Relaxed structures: HfSiC2

A uniaxial stress strained HfSiC2 along [0001]. Positive strain is tensile. Indices refer to the conventional cell of the ordered crystal (R3m). The atoms and the rest of the lattice relaxed, so that the only stress is the imposed one.

HfSiC2 (R3m), relaxed in optB88-vdW (CP2K):
{"group": "R3m", "cell": {"a": 3.3, "c": 16.689}, "sites": [["C", "3a", 0, 0, 0.5081], ["C", "3a", 0, 0, 0.9899], ["Hf", "3a", 0, 0, 0.3757], ["Si", "3a", 0, 0, 0.8763]]}

HfSiC2 (R3m), -2% uniaxial strain along [0001], relaxed in r2SCAN (VASP):
{"group": "R3m", "cell": {"a": 3.317, "c": 16.343}, "sites": [["C", "3a", 0, 0, 0.0097], ["C", "3a", 0, 0, 0.4916], ["Hf", "3a", 0, 0, 0.625], ["Si", "3a", 0, 0, 0.1237]]}

HfSiC2 (R3m), -2% uniaxial strain along [0001], relaxed in PBEsol (Quantum ESPRESSO):
{"group": "R3m", "cell": {"a": 3.306, "c": 16.382}, "sites": [["C", "3a", 0, 0, 0.5088], ["C", "3a", 0, 0, 0.9899], ["Hf", "3a", 0, 0, 0.3755], ["Si", "3a", 0, 0, 0.8759]]}

HfSiC2 (R3m), -2% uniaxial strain along [0001], relaxed in optB88-vdW (CP2K):
{"group": "R3m", "cell": {"a": 3.318, "c": 16.355}, "sites": [["C", "3a", 0, 0, 0.5082], ["C", "3a", 0, 0, 0.9906], ["Hf", "3a", 0, 0, 0.3752], ["Si", "3a", 0, 0, 0.8761]]}

HfSiC2 (R3m), -1% uniaxial strain along [0001], relaxed in r2SCAN (VASP):
{"group": "R3m", "cell": {"a": 3.308, "c": 16.509}, "sites": [["C", "3a", 0, 0, 0.01], ["C", "3a", 0, 0, 0.4917], ["Hf", "3a", 0, 0, 0.6247], ["Si", "3a", 0, 0, 0.1236]]}

HfSiC2 (R3m), -1% uniaxial strain along [0001], relaxed in PBEsol (Quantum ESPRESSO):
{"group": "R3m", "cell": {"a": 3.297, "c": 16.549}, "sites": [["C", "3a", 0, 0, 0.0105], ["C", "3a", 0, 0, 0.4913], ["Hf", "3a", 0, 0, 0.6242], ["Si", "3a", 0, 0, 0.1239]]}

HfSiC2 (R3m), -1% uniaxial strain along [0001], relaxed in optB88-vdW (CP2K):
{"group": "R3m", "cell": {"a": 3.309, "c": 16.522}, "sites": [["C", "3a", 0, 0, 0.0098], ["C", "3a", 0, 0, 0.4919], ["Hf", "3a", 0, 0, 0.6246], ["Si", "3a", 0, 0, 0.1238]]}

HfSiC2 (R3m), +1% uniaxial strain along [0001], relaxed in r2SCAN (VASP):
{"group": "R3m", "cell": {"a": 3.291, "c": 16.843}, "sites": [["C", "3a", 0, 0, 0.0106], ["C", "3a", 0, 0, 0.4918], ["Hf", "3a", 0, 0, 0.6243], ["Si", "3a", 0, 0, 0.1233]]}

HfSiC2 (R3m), +1% uniaxial strain along [0001], relaxed in PBEsol (Quantum ESPRESSO):
{"group": "R3m", "cell": {"a": 3.28, "c": 16.883}, "sites": [["C", "3a", 0, 0, 0.5085], ["C", "3a", 0, 0, 0.9889], ["Hf", "3a", 0, 0, 0.3762], ["Si", "3a", 0, 0, 0.8763]]}

HfSiC2 (R3m), +1% uniaxial strain along [0001], relaxed in optB88-vdW (CP2K):
{"group": "R3m", "cell": {"a": 3.293, "c": 16.856}, "sites": [["C", "3a", 0, 0, 0.5081], ["C", "3a", 0, 0, 0.9896], ["Hf", "3a", 0, 0, 0.3759], ["Si", "3a", 0, 0, 0.8764]]}

HfSiC2 (R3m), +2% uniaxial strain along [0001], relaxed in r2SCAN (VASP):
{"group": "R3m", "cell": {"a": 3.284, "c": 17.01}, "sites": [["C", "3a", 0, 0, 0.0108], ["C", "3a", 0, 0, 0.4918], ["Hf", "3a", 0, 0, 0.6241], ["Si", "3a", 0, 0, 0.1233]]}

HfSiC2 (R3m), +2% uniaxial strain along [0001], relaxed in PBEsol (Quantum ESPRESSO):
{"group": "R3m", "cell": {"a": 3.272, "c": 17.05}, "sites": [["C", "3a", 0, 0, 0.0114], ["C", "3a", 0, 0, 0.4915], ["Hf", "3a", 0, 0, 0.6236], ["Si", "3a", 0, 0, 0.1236]]}

HfSiC2 (R3m), +2% uniaxial strain along [0001], relaxed in optB88-vdW (CP2K):
{"group": "R3m", "cell": {"a": 3.285, "c": 17.023}, "sites": [["C", "3a", 0, 0, 0.5081], ["C", "3a", 0, 0, 0.9894], ["Hf", "3a", 0, 0, 0.3761], ["Si", "3a", 0, 0, 0.8765]]}

HfSiC2 (R3m), +2% uniaxial strain along [0001], other dimensions held, relaxed in r2SCAN (VASP):
{"group": "R3m", "cell": {"a": 3.299, "c": 17.01}, "sites": [["C", "3a", 0, 0, 0.5081], ["C", "3a", 0, 0, 0.9894], ["Hf", "3a", 0, 0, 0.3757], ["Si", "3a", 0, 0, 0.8768]]}

HfSiC2 (R3m), +2% uniaxial strain along [0001], other dimensions held, relaxed in PBEsol (Quantum ESPRESSO):
{"group": "R3m", "cell": {"a": 3.288, "c": 17.05}, "sites": [["C", "3a", 0, 0, 0.0111], ["C", "3a", 0, 0, 0.4916], ["Hf", "3a", 0, 0, 0.6238], ["Si", "3a", 0, 0, 0.1235]]}

HfSiC2 (R3m), +2% uniaxial strain along [0001], other dimensions held, relaxed in optB88-vdW (CP2K):
{"group": "R3m", "cell": {"a": 3.301, "c": 17.023}, "sites": [["C", "3a", 0, 0, 0.508], ["C", "3a", 0, 0, 0.9896], ["Hf", "3a", 0, 0, 0.3759], ["Si", "3a", 0, 0, 0.8765]]}
